Relaxed structures: Ca3NSb

Biaxial strain was applied to Ca3NSb in the (111) plane. Positive strain is tensile. The atoms and the rest of the lattice relaxed, so that the only stress is the imposed one.

Ca3NSb (Pm-3m), relaxed in PBEsol (VASP):
{"group": "Pm-3m", "cell": {"a": 4.811}, "sites": [["Ca", "3c", 0, 0.5, 0.5], ["N", "1b", 0.5, 0.5, 0.5], ["Sb", "1a", 0, 0, 0]]}

Ca3NSb (Pm-3m), relaxed in r2SCAN (VASP):
{"group": "Pm-3m", "cell": {"a": 4.86}, "sites": [["Ca", "3c", 0, 0.5, 0.5], ["N", "1b", 0.5, 0.5, 0.5], ["Sb", "1a", 0, 0, 0]]}

Ca3NSb (Pm-3m), relaxed in PBE+D4 (CP2K):
{"group": "Pm-3m", "cell": {"a": 4.847}, "sites": [["Ca", "3c", 0, 0.5, 0.5], ["N", "1b", 0.5, 0.5, 0.5], ["Sb", "1a", 0, 0, 0]]}

Ca3NSb (Pm-3m), -1% biaxial strain in the (111) plane, relaxed in PBEsol (VASP):
{"group": "R-3m", "cell": {"a": 6.736, "c": 8.368}, "sites": [["Ca", "9e", 0, 0.5, 0], ["N", "3b", 0, 0, 0.5], ["Sb", "3a", 0, 0, 0]]}

Ca3NSb (Pm-3m), -1% biaxial strain in the (111) plane, relaxed in r2SCAN (VASP):
{"group": "R-3m", "cell": {"a": 6.805, "c": 8.453}, "sites": [["Ca", "9e", 0, 0.5, 0], ["N", "3b", 0, 0, 0.5], ["Sb", "3a", 0, 0, 0]]}

Ca3NSb (Pm-3m), -1% biaxial strain in the (111) plane, relaxed in PBE+D4 (CP2K):
{"group": "R-3m", "cell": {"a": 6.786, "c": 8.427}, "sites": [["Ca", "9e", 0, 0.5, 0], ["N", "3b", 0, 0, 0.5], ["Sb", "3a", 0, 0, 0]]}

Ca3NSb (Pm-3m), -2% biaxial strain in the (111) plane, relaxed in PBEsol (VASP):
{"group": "R-3m", "cell": {"a": 6.668, "c": 8.406}, "sites": [["Ca", "9e", 0, 0.5, 0], ["N", "3b", 0, 0, 0.5], ["Sb", "3a", 0, 0, 0]]}

Ca3NSb (Pm-3m), -2% biaxial strain in the (111) plane, relaxed in r2SCAN (VASP):
{"group": "R-3m", "cell": {"a": 6.736, "c": 8.489}, "sites": [["Ca", "9e", 0, 0.5, 0], ["N", "3b", 0, 0, 0.5], ["Sb", "3a", 0, 0, 0]]}

Ca3NSb (Pm-3m), -2% biaxial strain in the (111) plane, relaxed in PBE+D4 (CP2K):
{"group": "R-3m", "cell": {"a": 6.717, "c": 8.461}, "sites": [["Ca", "9e", 0, 0.5, 0], ["N", "3b", 0, 0, 0.5], ["Sb", "3a", 0, 0, 0]]}

Ca3NSb (Pm-3m), -3% biaxial strain in the (111) plane, relaxed in PBEsol (VASP):
{"group": "R-3m", "cell": {"a": 6.599, "c": 8.444}, "sites": [["Ca", "9e", 0, 0.5, 0], ["N", "3b", 0, 0, 0.5], ["Sb", "3a", 0, 0, 0]]}

Ca3NSb (Pm-3m), -3% biaxial strain in the (111) plane, relaxed in r2SCAN (VASP):
{"group": "R-3m", "cell": {"a": 6.667, "c": 8.527}, "sites": [["Ca", "9e", 0, 0.5, 0], ["N", "3b", 0, 0, 0.5], ["Sb", "3a", 0, 0, 0]]}

Ca3NSb (Pm-3m), -3% biaxial strain in the (111) plane, relaxed in PBE+D4 (CP2K):
{"group": "R-3m", "cell": {"a": 6.649, "c": 8.497}, "sites": [["Ca", "9e", 0, 0.5, 0], ["N", "3b", 0, 0, 0.5], ["Sb", "3a", 0, 0, 0]]}

Ca3NSb (Pm-3m), -3% biaxial strain in the (111) plane, other dimensions held, relaxed in PBEsol (VASP):
{"group": "R-3m", "cell": {"a": 6.599, "c": 8.333}, "sites": [["Ca", "9e", 0, 0.5, 0], ["N", "3b", 0, 0, 0.5], ["Sb", "3a", 0, 0, 0]]}

Ca3NSb (Pm-3m), -3% biaxial strain in the (111) plane, other dimensions held, relaxed in r2SCAN (VASP):
{"group": "R-3m", "cell": {"a": 6.667, "c": 8.418}, "sites": [["Ca", "9e", 0, 0.5, 0], ["N", "3b", 0, 0, 0.5], ["Sb", "3a", 0, 0, 0]]}

Ca3NSb (Pm-3m), -3% biaxial strain in the (111) plane, other dimensions held, relaxed in PBE+D4 (CP2K):
{"group": "R-3m", "cell": {"a": 6.649, "c": 8.395}, "sites": [["Ca", "9e", 0, 0.5, 0], ["N", "3b", 0, 0, 0.5], ["Sb", "3a", 0, 0, 0]]}
